Magnetic moments of CaMnCo4O8 (F-43m)

The starting structure is that of MnZnFe4O8 (F-43m), with Fe replaced by Co, and Zn replaced by Ca.

VASP relaxed the atoms and the lattice in PBE+U, with PBE PAW potentials (O, Ca_pv, Mn_pv, Co), a 520 eV cutoff, Gaussian smearing of 0.05 eV, U = 3.9 eV on Mn d, U = 3.32 eV on Co d and 5×5×5 k-points along the computed cell's own vectors. r2SCAN was run once at that geometry, with no U, from the same starting spins. The spins are collinear and spin–orbit coupling is left out, so no moment has an orbital part. An atom's moment is the part within a sphere round it, so the atoms' moments needn't add up to the cell's. In a test, such moments on V to Ni lay typically 0.2 to 0.4 μB from measured ordered moments. In a test, a search of spin orders like the one below ended with antiparallel spins for three in four known antiferromagnets, and with parallel ones for seven in eight ferromagnets.

Computing times, on virtual CPUs of a shared server
Method | k-points | Work | Runs | Total CPU time
PBE+U (VASP) | 5×5×5 | 1 cell of 14 atoms, relaxed | 18 | 5 h
r2SCAN (VASP) | 5×5×5 | 1 cell of 14 atoms, fixed geometry | 1 | 6.4 min
A total includes any relaxation, mostly from another method's geometry, and further runs for band edges, spin states, other properties or references, whose cells and meshes can differ.

The PBE+U formation energy is against the pure elements, each relaxed by the same method but with no U on Mn or Co. It includes the fitted corrections of Wang et al. (2021) that the Materials Project uses: −0.687 eV for each O, −1.668 eV for each Mn and −1.638 eV for each Co. In a test on known compounds, such values lay typically 0.05 eV per atom from measured enthalpies, and over 0.18 in one case of ten. It doesn't show whether the crystal is stable against other compounds.

Property | Method and value
Net spin moment of the 14-atom cell | PBE+U gives 5.00 μB, r2SCAN gives 5.00 μB
Formation energy | PBE+U gives −1.709 eV/atom
Volume | PBE+U gives 10.52 Å³ per atom

In PBE+U the state given has parallel spins, and a gap at the computed k-points. Its spins started with sizes of 5 μB on Mn and 0.6 μB on Co. The crystal was first relaxed from a start with parallel spins, and two other patterns of signs were then tried at that geometry. The first state is the one given. The nearest other had antiparallel spins that cancel, and lay within 1 meV per atom of Mn of it, above or below. So small a difference leaves the true order open. The same was done from high starting moments on Co, which ended 94 meV per atom higher, with up to 3.1 μB on Co. The relaxation kept the symmetry of the atoms and their starting spins. Any distortions of under 0.02 Å were then averaged out.

The crystal is cubic, F-43m (No. 216), with a = 8.383 Å. These and the sites are of the conventional cell, and the computed one has 14 atoms.

Element | Site | Position | Spin moment in PBE+U (μB) | Spin moment in r2SCAN (μB)
O | 16e | 0.1414, 0.1414, 0.1414 | −0.01 | 0.00
O | 16e | 0.1035, 0.1035, 0.6035 | 0.00 | 0.00
Ca | 4d | 1/4, 1/4, 3/4 | 0.00 | 0.01
Mn | 4a | 0, 0, 0 | 4.52 | 4.37
Co | 16e | 0.1242, 0.1242, 0.3758 | 0.07 | 0.08